Relaxed structures: InN

Biaxial strain was applied to InN in the (10-10) plane. Positive strain is tensile. The atoms and the rest of the lattice relaxed, so that the only stress is the imposed one.

InN (P63mc), relaxed in AM05 (SIESTA):
{"group": "P6_3mc", "cell": {"a": 3.569, "c": 5.761}, "sites": [["In", "2b", "1/3", "2/3", 0.4996], ["N", "2b", "1/3", "2/3", 0.1204]]}

InN (P63mc), -1.5% biaxial strain in the (10-10) plane, relaxed in r2SCAN (VASP):
{"group": "Cmc2_1", "cell": {"a": 3.498, "b": 6.235, "c": 5.641}, "sites": [["In", "4a", 0, 0.3348, 0.4986], ["N", "4a", 0, 0.3362, 0.8814]]}

InN (P63mc), -1.5% biaxial strain in the (10-10) plane, relaxed in PBEsol (ABINIT):
{"group": "Cmc2_1", "cell": {"a": 3.488, "b": 6.219, "c": 5.636}, "sites": [["In", "4a", 0, 0.3348, 0.4989], ["N", "4a", 0, 0.3362, 0.8811]]}

InN (P63mc), -1.5% biaxial strain in the (10-10) plane, relaxed in PBE+D3(BJ) (VASP):
{"group": "Cmc2_1", "cell": {"a": 3.504, "b": 6.246, "c": 5.664}, "sites": [["In", "4a", 0, 0.3347, 0.4989], ["N", "4a", 0, 0.3363, 0.8811]]}

InN (P63mc), -1.5% biaxial strain in the (10-10) plane, relaxed in AM05 (SIESTA):
{"group": "Cmc2_1", "cell": {"a": 3.515, "b": 6.264, "c": 5.673}, "sites": [["In", "4a", 0, 0.3344, 0.4987], ["N", "4a", 0, 0.3365, 0.8813]]}

InN (P63mc), -3% biaxial strain in the (10-10) plane, relaxed in r2SCAN (VASP):
{"group": "Cmc2_1", "cell": {"a": 3.445, "b": 6.323, "c": 5.555}, "sites": [["In", "4a", 0, 0.3364, 0.4966], ["N", "4a", 0, 0.3388, 0.8834]]}

InN (P63mc), -3% biaxial strain in the (10-10) plane, relaxed in PBEsol (ABINIT):
{"group": "Cmc2_1", "cell": {"a": 3.435, "b": 6.308, "c": 5.55}, "sites": [["In", "4a", 0, 0.3364, 0.4969], ["N", "4a", 0, 0.339, 0.8831]]}

InN (P63mc), -3% biaxial strain in the (10-10) plane, relaxed in PBE+D3(BJ) (VASP):
{"group": "Cmc2_1", "cell": {"a": 3.451, "b": 6.334, "c": 5.577}, "sites": [["In", "4a", 0, 0.3363, 0.497], ["N", "4a", 0, 0.3391, 0.883]]}

InN (P63mc), -3% biaxial strain in the (10-10) plane, relaxed in AM05 (SIESTA):
{"group": "Cmc2_1", "cell": {"a": 3.462, "b": 6.35, "c": 5.587}, "sites": [["In", "4a", 0, 0.3355, 0.4968], ["N", "4a", 0, 0.3396, 0.8832]]}

InN (P63mc), -4.5% biaxial strain in the (10-10) plane, relaxed in r2SCAN (VASP):
{"group": "Cmc2_1", "cell": {"a": 3.391, "b": 6.415, "c": 5.47}, "sites": [["In", "4a", 0, 0.3382, 0.4943], ["N", "4a", 0, 0.3414, 0.8857]]}

InN (P63mc), -4.5% biaxial strain in the (10-10) plane, relaxed in PBEsol (ABINIT):
{"group": "Cmc2_1", "cell": {"a": 3.382, "b": 6.4, "c": 5.464}, "sites": [["In", "4a", 0, 0.3381, 0.4946], ["N", "4a", 0, 0.3415, 0.8854]]}

InN (P63mc), -4.5% biaxial strain in the (10-10) plane, relaxed in PBE+D3(BJ) (VASP):
{"group": "Cmc2_1", "cell": {"a": 3.397, "b": 6.425, "c": 5.491}, "sites": [["In", "4a", 0, 0.3379, 0.4947], ["N", "4a", 0, 0.3417, 0.8853]]}

InN (P63mc), -4.5% biaxial strain in the (10-10) plane, relaxed in AM05 (SIESTA):
{"group": "Cmc2_1", "cell": {"a": 3.408, "b": 6.44, "c": 5.501}, "sites": [["In", "4a", 0, 0.3374, 0.4946], ["N", "4a", 0, 0.342, 0.8854]]}

InN (P63mc), -4.5% biaxial strain in the (10-10) plane, other dimensions held, relaxed in r2SCAN (VASP):
{"group": "Cmc2_1", "cell": {"a": 3.391, "b": 6.151, "c": 5.47}, "sites": [["In", "4a", 0, 0.3361, 0.497], ["N", "4a", 0, 0.338, 0.883]]}

InN (P63mc), -4.5% biaxial strain in the (10-10) plane, other dimensions held, relaxed in PBEsol (ABINIT):
{"group": "Cmc2_1", "cell": {"a": 3.382, "b": 6.133, "c": 5.464}, "sites": [["In", "4a", 0, 0.336, 0.4974], ["N", "4a", 0, 0.3381, 0.8826]]}

InN (P63mc), -4.5% biaxial strain in the (10-10) plane, other dimensions held, relaxed in PBE+D3(BJ) (VASP):
{"group": "Cmc2_1", "cell": {"a": 3.397, "b": 6.162, "c": 5.491}, "sites": [["In", "4a", 0, 0.3359, 0.4974], ["N", "4a", 0, 0.3382, 0.8826]]}

InN (P63mc), -4.5% biaxial strain in the (10-10) plane, other dimensions held, relaxed in AM05 (SIESTA):
{"group": "Cmc2_1", "cell": {"a": 3.408, "b": 6.181, "c": 5.501}, "sites": [["In", "4a", 0, 0.3355, 0.497], ["N", "4a", 0, 0.3386, 0.883]]}
